Relaxed structures: Ti4WGe3

One point defect at a time was put into Ti4WGe3: Ge vacancy (next to 2 Ge and 8 Ti); Ge vacancy (next to 8 Ti and 2 W). The perfect cell has 32 atoms. Its lattice was held, and the atoms relaxed.

Ti4WGe3 (C2/c), relaxed in r2SCAN:
{"group": "C2/c", "cell": {"a": 11.154, "b": 9.915, "c": 5.11, "beta": 117.26}, "sites": [["Ge", "4e", 0, 0, 0.25], ["Ge", "8f", 0.1639, 0.3361, 0.1639], ["Ti", "8f", 0.0762, 0.2232, 0.5763], ["Ti", "8f", 0.2233, 0.0762, 0.2232], ["W", "4e", 0, 0.5, 0.75]]}

Ti4WGe3 (started in C2/c), relaxed in PBEsol (doubtful: it relaxed to a cell whose proportions differ from the given one's by over 8%):
{"group": "Ibam", "cell": {"a": 9.859, "b": 9.859, "c": 5.066}, "sites": [["Ge", "4a", 0, 0, 0.25], ["Ge", "8j", 0.1645, 0.3356, 0], ["Ti", "8j", 0.0759, 0.2233, 0.5], ["Ti", "8j", 0.2232, 0.0759, 0], ["W", "4b", 0, 0.5, 0.25]]}

A neutral Ge vacancy (next to 2 Ge and 8 Ti) in Ti4WGe3 (C2/c), 32-atom cell, relaxed in r2SCAN:
{"group": "C2", "cell": {"a": 11.154, "b": 9.915, "c": 10.219, "beta": 117.26}, "sites": [["Ge", "2b", 0, 0.0005, 0.5], ["Ge", "4c", 0.0009, 0.0001, 0.2392], ["Ge", "4c", 0.1634, 0.3352, 0.2039], ["Ge", "4c", 0.1637, 0.6635, 0.4568], ["Ge", "4c", 0.1642, 0.6641, 0.9568], ["Ge", "4c", 0.1647, 0.3367, 0.7099], ["Ti", "4c", 0.0761, 0.7774, 0.1606], ["Ti", "4c", 0.0764, 0.223, 0.414], ["Ti", "4c", 0.0764, 0.2221, 0.9152], ["Ti", "4c", 0.0767, 0.7779, 0.6626], ["Ti", "4c", 0.2212, 0.9242, 0.9883], ["Ti", "4c", 0.2222, 0.0762, 0.736], ["Ti", "4c", 0.2225, 0.9232, 0.4879], ["Ti", "4c", 0.2231, 0.0765, 0.2346], ["W", "2a", 0, 0.5007, 0], ["W", "2b", 0, 0.4989, 0.5], ["W", "4c", 0.0008, 0.4998, 0.2498]]}

A neutral Ge vacancy (next to 2 Ge and 8 Ti) in Ti4WGe3 (C2/c), 32-atom cell, relaxed in PBEsol (doubtful: it relaxed to a cell whose proportions differ from the given one's by over 8%):
{"group": "C2", "cell": {"a": 11.085, "b": 9.859, "c": 10.131, "beta": 117.19}, "sites": [["Ge", "2b", 0, 0.0003, 0.5], ["Ge", "4c", 0.0006, 0, 0.2385], ["Ge", "4c", 0.1642, 0.3346, 0.205], ["Ge", "4c", 0.1645, 0.6644, 0.4572], ["Ge", "4c", 0.1646, 0.6645, 0.9571], ["Ge", "4c", 0.165, 0.3362, 0.7094], ["Ti", "4c", 0.0759, 0.7774, 0.16], ["Ti", "4c", 0.0759, 0.2227, 0.4134], ["Ti", "4c", 0.076, 0.2222, 0.9156], ["Ti", "4c", 0.0761, 0.7779, 0.6627], ["Ti", "4c", 0.2214, 0.9244, 0.989], ["Ti", "4c", 0.2221, 0.0759, 0.7362], ["Ti", "4c", 0.2224, 0.9239, 0.4872], ["Ti", "4c", 0.2228, 0.0759, 0.2335], ["W", "2a", 0, 0.5003, 0], ["W", "2b", 0, 0.4994, 0.5], ["W", "4c", 0.0009, 0.4999, 0.2499]]}

A neutral Ge vacancy (next to 8 Ti and 2 W) in Ti4WGe3 (C2/c), 32-atom cell, relaxed in r2SCAN:
31
Lattice="4.9575 4.9575 -2.5548 -4.9575 4.9575 2.5548 0 0 10.2192" pbc="T T T"
Ti 2.765 5.729 -0.073
Ti 0.78 7.687 -0.076
Ge 1.678 3.332 -0.009
Ge 4.911 4.915 1.279
W 0.066 5.002 1.31
Ge 0.024 9.867 1.274
Ti -2.746 5.736 2.549
Ti -0.625 7.558 2.533
Ti 0.766 2.177 2.564
Ge -1.6 3.354 2.606
Ti 2.603 4.304 2.577
W 0.055 5.027 3.797
Ge 4.904 4.98 3.835
Ti -0.823 2.207 5.093
Ge 1.593 3.322 5.12
Ti -2.741 4.182 5.125
Ge -1.635 6.614 5.116
Ti 2.719 5.716 5.182
Ti 0.752 7.721 5.18
W -0.007 4.976 6.381
Ge -1.641 3.322 7.615
Ti 2.754 4.188 7.647
Ti 0.755 2.22 7.666
Ti -2.769 5.704 7.667
Ge 1.617 6.574 7.664
Ti -0.78 7.708 7.678
Ge 0.012 0.011 8.941
W 0.01 4.942 8.947
Ti -0.746 2.214 10.237
Ti -2.749 4.19 10.21
Ge -1.618 6.574 10.206

A neutral Ge vacancy (next to 8 Ti and 2 W) in Ti4WGe3 (C2/c), 32-atom cell, relaxed in PBEsol (doubtful: it relaxed to a cell whose proportions differ from the given one's by over 8%):
31
Lattice="4.9297 4.9297 -2.5328 -4.9297 4.9297 2.5328 0 0 10.131" pbc="T T T"
Ti 2.747 5.695 -0.071
Ti 0.77 7.648 -0.074
Ge 1.684 3.307 -0.009
Ge 4.883 4.888 1.268
W 0.06 4.964 1.297
Ge 0.024 9.814 1.264
Ti 0.753 2.167 2.544
Ti -2.728 5.698 2.53
Ti -0.614 7.515 2.511
Ge -1.602 3.326 2.576
Ti 2.589 4.283 2.556
W 0.043 4.989 3.766
Ge 4.88 4.953 3.8
Ti -0.826 2.193 5.051
Ge 1.588 3.296 5.078
Ti -2.73 4.154 5.084
Ti 2.707 5.682 5.134
Ge -1.634 6.586 5.07
Ti 0.748 7.676 5.133
W -0.008 4.951 6.323
Ti 0.75 2.208 7.601
Ge -1.631 3.303 7.56
Ti 2.74 4.171 7.579
Ti -2.753 5.668 7.599
Ge 1.617 6.546 7.597
Ti -0.771 7.667 7.607
Ge 0.013 0.013 8.863
W 0.016 4.917 8.875
Ti -0.733 2.202 10.149
Ti -2.733 4.173 10.121
Ge -1.614 6.545 10.118
